PdFe2 (C2/m)

PdFe2 was built from MnFe2 (Immm; itself made from Fe by substitution) by replacing Mn by Pd.

We optimised the atoms and lattice with plane-wave PBEsol in VASP, keeping the symmetry. We then ran revTPSS (VASP) on the result.

Computing times, on virtual CPUs of a shared server
Method | k-points | One run
PBEsol (VASP) | 12×12×9 | 2.7 min on 12 CPUs
revTPSS (VASP) | 12×12×9 | 21 min on 12 CPUs
One run is the wall time to compute the 6-atom cell from scratch, at fixed geometry with those k-points, plus any analysis of its bands, orbitals and charges, which differs between methods.

The cell's proportions changed by 78% as it relaxed. The density of states is a broadened average over interpolated bands, and can be 20% or more from the value at the Fermi level itself. Bulk PdFe2 was computed with one antiparallel order, which can lower its symmetry. At its relaxed geometry under PBEsol, the parallel order ends about 20 meV per magnetic atom lower, so the moment, gap and stability given are not the ground state's.

{"space_group": "C2/m (No. 12)", "abc_angstrom": [10.568, 2.702, 2.637], "angles": [90, 102.99, 90], "sites": [["Pd", "2a", 0, 0, 0], ["Fe", "4i", 0.3208, 0, 0.3354]]}

Property | PBEsol | revTPSS
Formation energy (eV/atom) | 0.107 | n/a
Volume per atom (Å³) | 12.23 | n/a
Density of states within 0.4 eV of E_F (states/eV per atom) | 1.15 | 1.01

It has no band gap in PBEsol, and the states at the Fermi level are mainly Fe d.

The machine-learned potential PET-OMat-S relaxes the crystal into a higher symmetry, or very nearly so. In PBEsol it is unstable against its elements.